La2AuZnGe2 (P-6m2)

La2AuZnGe2 was built from La2AuZnSi2 (P-6m2) by replacing Si by Ge.

Method
r2SCAN: meta-GGA DFT (VASP), gave the structure
PBEsol: plane-wave DFT (VASP), relaxed for itself
PET-MAD-S 1.6: machine-learned potential, relaxed for itself
SOGGA11: plane-wave DFT (VASP), relaxed for itself

Computing times, on virtual CPUs of a shared Intel Xeon server
Method | k-points | One run
r2SCAN (VASP) | 11×11×5 | 3.5 min on 12 CPUs
PBEsol (VASP) | 11×11×5 | 2.1 min on 2 CPUs
SOGGA11 (VASP) | 11×11×5 | 56 s on 8 CPUs
PET-MAD-S 1.6 | n/a | under 1 s on 1 CPU
One run is the wall time to compute the 6-atom cell from scratch, at fixed geometry with those k-points, plus any analysis of its bands, orbitals and charges, which differs between methods.

SOGGA11 is a GGA of the Minnesota family, which keeps the gradient expansion to second order and was otherwise fitted to molecules. The density of states is a broadened average over interpolated bands, and can be 20% or more from the value at the Fermi level itself.

Structure
The crystal is hexagonal (P-6m2). Its primitive cell in fractional coordinates:
a, b, c = 4.363, 4.363, 8.671 Å; α, β, γ = 90°, 90°, 120°
Ge 0.3333 0.6667 0.5
Ge 0.6667 0.3333 0
Zn 0.6667 0.3333 0.5
La 0 0 0.2435
La 0 0 0.7565
Au 0.3333 0.6667 0

Properties
Property | r2SCAN | PBEsol | PET-MAD-S 1.6 | SOGGA11
Formation energy (eV/atom) | −0.869 | −0.780 | −0.876 | −0.881
Volume per atom (Å³) | 23.82 | 22.96 | 23.65 | 24.39
Bulk modulus (GPa) | n/a | n/a | 70 | n/a
Density of states within 0.4 eV of E_F (states/eV per atom) | 0.61 | 0.66 | n/a | 0.61

It has no band gap in r2SCAN. r2SCAN in the program GPAW has no result, as it didn't converge within the allowed steps. LDA in the program GPAW has no result, as it didn't converge within the allowed steps.

Stability
At 0 K, PET-MAD-S 1.6 finds no imaginary vibration in a supercell of 24 atoms.